Cubic CaMg7Si4 from first principles

This crystal was derived from Mg2Si (Fm-3m) by replacing 12.5% of the Mg by Ca in an ordered pattern.

Structure relaxed by PBE in the program VASP. Also run on that structure: the hybrid PBE0 (VASP). Relaxed separately: the machine-learned potential MACE-MPA-0+D3(BJ).

Computing times, on virtual CPUs of a shared server
Method | k-points | One run
PBE (VASP) | 4×4×4 | 48 s on 1 CPU
PBE0 (VASP) | 2×2×2 | 1.7 min on 1 CPU
MACE-MPA-0+D3(BJ) | n/a | under 1 s on 1 CPU
One run is the wall time to compute the 12-atom cell from scratch, at fixed geometry with those k-points, plus any analysis of its bands, orbitals and charges, which differs between methods.

In PBE, the valence edge lies off the points of symmetry and was only roughly located, which at times puts the hole mass 10% or more off.

data_CaMg7Si4
_symmetry_space_group_name_H-M 'P-43m'
_symmetry_Int_Tables_number 215
_cell_length_a 6.467
_cell_length_b 6.467
_cell_length_c 6.467
_cell_angle_alpha 90
_cell_angle_beta 90
_cell_angle_gamma 90
loop_
_atom_site_label
_atom_site_fract_x
_atom_site_fract_y
_atom_site_fract_z
Ca1 0 0 0
Mg1 0 0.5 0.5
Mg2 0.5 0.5 0.5
Mg3 0 0 0.5
Si1 0.2557 0.2557 0.7443

At 0 K, PBE finds no imaginary vibration at the zone centre. Its PBE energy of mixing from Mg2Si and Ca2Si in the Fm-3m structure is +17 meV/atom.

Property | PBE | PBE0 | MACE-MPA-0+D3(BJ)
Band gap (eV) | 0.33 | 1.48 | n/a
Formation energy (eV/atom) | −0.178 | n/a | −0.153
Volume per atom (Å³) | 22.54 | n/a | 21.29
Bulk modulus (GPa) | 51 | n/a | 56
Harmonic-mean electron mass (m_e) | 0.218 | n/a | n/a
Harmonic-mean hole mass (m_e) | 0.44 | n/a | n/a
Shear modulus (GPa) | 38 | n/a | 33
Debye temperature from elasticity (K) | 511 | n/a | 475

In PBE the gap is nearly direct in this ordered cell; the valence edge is mainly Si p; the conduction edge is mainly Mg s.